Tetragonal Ti3Zn2Al from first principles

This crystal was modelled from Ti3Zn2Ga (P4/mmm) by replacing Ga by Al.

Structure relaxed by r2SCAN in a DFT program. Relaxed separately: the hybrid HSE06, PBEsol and the machine-learned potential SevenNet-0.

Computing times, on virtual CPUs of a shared AMD EPYC server
Method | k-points | One run
r2SCAN | 15×15×4 | 46 s on 1 CPU
PBEsol | 15×15×4 | 31 s on 1 CPU
r2SCAN+SOC | 15×15×4 | 1.8 min on 1 CPU
HSE06 | 12×12×3 | 37 s on 4 CPUs
HSEsol | 12×12×3 | 33 s on 4 CPUs
SevenNet-0 | n/a | under 1 s on 1 CPU
One run is the wall time to compute the 6-atom cell from scratch, at fixed geometry with those k-points, plus any analysis of its bands, orbitals and charges, which differs between methods.

HSE06 tends to make a metal's bands too wide and its moments too large, so a GGA is often nearer to measurement. The density of states is a broadened average over interpolated bands, and can be 20% or more from the value at the Fermi level itself.

The crystal is tetragonal (P4/mmm). Its primitive cell in POSCAR format:
Ti3Zn2Al
1.0
-2.8151 0 0
0 -2.8151 0
0 0 11.693
Ti Zn Al
3 2 1
Direct
0 0 0
0 0 0.33
0 0 0.67
0.5 0.5 0.1639
0.5 0.5 0.8361
0.5 0.5 0.5

Property | Method and value
Formation energy (eV/atom) | r2SCAN gives −0.303, HSE06 gives −0.253, PBEsol gives −0.288, SevenNet-0 gives −0.346
Volume per atom (Å³) | r2SCAN gives 15.44, HSE06 gives 15.59, PBEsol gives 15.11, SevenNet-0 gives 15.54
Bulk modulus (GPa) | PBEsol gives 122, SevenNet-0 gives 125
Density of states at E_F (states/eV per atom) | r2SCAN gives 0.92, HSE06 gives 0.69, PBEsol gives 0.97
Shear modulus (GPa) | PBEsol gives 52, SevenNet-0 gives 26
Highest phonon at Γ (cm⁻¹) | r2SCAN gives 320, HSE06 gives 310, PBEsol gives 318, SevenNet-0 gives 310

It has no band gap in r2SCAN, and the states at the Fermi level are mainly Ti d. It has none in HSE06 or HSEsol either.

At 0 K, r2SCAN finds no imaginary vibration at the zone centre, though HSE06 finds almost no stiffness against one strain.